Computed properties of CsNa4CuO2Se (P4/mmm)

This crystal was derived from KNa4CuO2Se (P4/mmm) by replacing K by Cs.

Our DFT code relaxed the cell in r2SCAN, with our DFT code's soft PAW datasets, plane waves to 500 eV, Gaussian smearing of 0.02 eV. That geometry also served for PBEsol+U (VASP; U = 4 eV on Cu d). A copy was also relaxed with the hybrid HSE06 (VASP) and PBEsol (our DFT code).

Computing times, on virtual CPUs of a shared AMD EPYC server
Method | k-points | One run
r2SCAN (our DFT code) | 6×6×3 | 43 s on 1 CPU
PBEsol (our DFT code) | 6×6×3 | 22 s on 1 CPU
PBEsol+U (VASP) | 6×6×3 | not given
r2SCAN+D3(BJ) (our DFT code) | 6×6×3 | 25 s on 1 CPU
mBEEF (VASP) | 6×6×3 | not given
HSE12 (our DFT code) | 4×4×2 | 69 s on 1 CPU
HSE06 (VASP) | 4×4×2 | not given
One run is the wall time to compute the 9-atom cell from scratch, at fixed geometry with those k-points, plus any analysis of its bands, orbitals and charges, which differs between methods. Semilocal runs correct the energies, forces and stresses of HSE12 (our DFT code) and HSE06 (VASP) for a coarse k-mesh, and a single run's time leaves them out.

A machine-learned potential finds that this structure, once disturbed, distorts and gains at least 40 meV per atom. The HSE06 k-mesh is coarse, which can put its gap about 0.05 eV off.

The crystal is tetragonal (P4/mmm). Its primitive cell in POSCAR format:
CsNa4CuO2Se
1.0
0 4.8009 0
0 0 4.8009
9.1628 0 0
O Na Cs Cu Se
2 4 1 1 1
Direct
0 0 0.3061
0 0 0.6939
0 0.5 0.2621
0 0.5 0.7379
0.5 0 0.2621
0.5 0 0.7379
0 0 0
0 0 0.5
0.5 0.5 0

Property | r2SCAN | HSE06 | PBEsol | PBEsol+U
Band gap (eV) | 1.63 | 2.17 | 1.22 | 1.16
Formation energy (eV/atom) | −1.136 | −1.055 | −1.014 | n/a
Volume per atom (Å³) | 23.47 | 23.64 | 23.10 | n/a
Bulk modulus (GPa) | n/a | n/a | 32 | n/a
Harmonic-mean electron mass (m_e) | 0.695 | n/a | 0.588 | 0.534
Harmonic-mean hole mass (m_e) | 0.80 | n/a | 0.65 | 0.56

In r2SCAN the gap is nearly direct; the valence edge is mainly Se p; the conduction edge is mainly Na s and Cu d.

At 0 K, r2SCAN finds no imaginary vibration at the zone centre, though the machine-learned potential MACE-MPA-0 finds it unstable, with imaginary vibration in a supercell of 36 atoms (down to 41i cm⁻¹).